Crystal record: Ta5Mo2 (R-3m)

The starting structure is a calculated one from the Alexandria database (agm003258302).

r2SCAN: meta-GGA DFT (VASP), gave the structure
HSE06: hybrid DFT (VASP), at the r2SCAN geometry
PBEsol: plane-wave DFT (Quantum ESPRESSO), relaxed for itself
PET-OMat-S: machine-learned potential, relaxed for itself

Computing times, on virtual CPUs of a shared Intel Xeon server
Method | k-points | One run
r2SCAN (VASP) | 10×10×10 | not given
r2SCAN (GPAW) | 10×10×10 | 9.9 min on 8 CPUs
PBEsol (Quantum ESPRESSO) | 10×10×10 | not given
rSCAN (VASP) | 10×10×10 | not given
HSE06 (VASP) | 8×8×8 | not given
PET-OMat-S | n/a | under 1 s on 1 CPU
PBEsol+DMFT (w2dynamics) | 8×8×8 | not given
One run is the wall time to compute the 7-atom cell from scratch, at fixed geometry with those k-points, plus any analysis of its bands, orbitals and charges, which differs between methods. HSE06 (VASP) takes its exact exchange from every second k-point along each axis. DMFT's k-points and times are for primitive cells, which can have fewer atoms, and one run covers its bands and all the iterations of its loop.

HSE06 tends to make a metal's bands too wide and its moments too large, so a GGA is often nearer to measurement. The density of states is a broadened average over interpolated bands, and can be 20% or more from the value at the Fermi level itself.

The crystal is trigonal (R-3m). Its primitive cell in POSCAR format:
Ta5Mo2
1.0
4.6295 0 0
-2.3147 -4.0093 0
0 2.6728 -6.5276
Mo Ta
2 5
Direct
0.7152 0.4304 0.1456
0.2848 0.5696 0.8544
0 0 0
0.853 0.7059 0.5589
0.147 0.2941 0.4411
0.5749 0.1497 0.7246
0.4251 0.8503 0.2754

Property | Method and value
Formation energy (eV/atom) | r2SCAN gives −0.115, PBEsol gives −0.111, PET-OMat-S gives −0.108
Volume per atom (Å³) | r2SCAN gives 17.31, PBEsol gives 16.84, PET-OMat-S gives 17.45
Bulk modulus (GPa) | PET-OMat-S gives 205
Density of states at E_F (states/eV per atom) | r2SCAN gives 0.94, HSE06 gives 0.73, PBEsol gives 0.96

It has no band gap in r2SCAN, and the states at the Fermi level are mainly Ta d and Mo d. It has none in HSE06 either. Dynamical mean-field theory (PBEsol+DMFT in w2dynamics; U = 3.2 eV and J = 0.53 eV on Mo d) describes the paramagnet at 600 K. Such results depend on U and J. The paramagnet is a Fermi liquid. It has a mass enhancement of 1.0 and no large unscreened d moment.

At 0 K, PET-OMat-S finds no imaginary vibration in a supercell of 56 atoms.